Crystal record: Co3Pt2Ge3 (P-4m2)

This crystal was built from Co3Pt2Cu3 (P-4m2; itself made from Ni3Fe by substitution) by replacing Cu by Ge.

r2SCAN: meta-GGA DFT (VASP), gave the structure
PBEsol: plane-wave DFT (Quantum ESPRESSO), relaxed for itself
SevenNet-0: machine-learned potential, relaxed for itself
LDA: plane-wave DFT (GPAW), at the r2SCAN geometry

Computing times, on virtual CPUs of a shared Intel Xeon server
Method | k-points | One run
r2SCAN (VASP) | 11×11×6 | not given
PBEsol (Quantum ESPRESSO) | 11×11×6 | 2.5 min on 16 CPUs
LDA (GPAW) | 11×11×6 | not given
LAK (VASP) | 11×11×6 | not given
SevenNet-0 | n/a | under 1 s on 1 CPU
One run is the wall time to compute the 8-atom cell from scratch, at fixed geometry with those k-points, plus any analysis of its bands, orbitals and charges, which differs between methods.

A machine-learned potential finds that this structure, once disturbed, distorts and gains at least 76 meV per atom. r2SCAN tends to overstate a metal's moments. The density of states is a broadened average over interpolated bands, and can be 20% or more from the value at the Fermi level itself. The spins were started parallel, and another order may lie lower.

The crystal is tetragonal (P-4m2). Its primitive cell in POSCAR format:
Co3Pt2Ge3
1.0
3.7095 0 0
0 3.7095 0
0 0 8.0525
Co Ge Pt
3 3 2
Direct
0 0.5 0.2553
0.5 0.5 0.5
0.5 0 0.7447
0.5 0.5 0
0.5 0 0.2917
0 0.5 0.7083
0 0 0
0 0 0.5

Property | Method and value
Formation energy (eV/atom) | r2SCAN gives −0.013, PBEsol gives −0.075, SevenNet-0 gives −0.122
Spin moment per atom (μB) | r2SCAN gives 0.52, PBEsol gives 0.35, LDA gives 0.36
Volume per atom (Å³) | r2SCAN gives 13.85, PBEsol gives 13.21, SevenNet-0 gives 13.91
Density of states at E_F (states/eV per atom) | r2SCAN gives 0.45, PBEsol gives 1.01, LDA gives 1.11

It has no band gap in r2SCAN, and the states at the Fermi level are mainly Co d.

At 0 K, SevenNet-0 finds it unstable, with imaginary vibration at the zone centre (down to 95i cm⁻¹).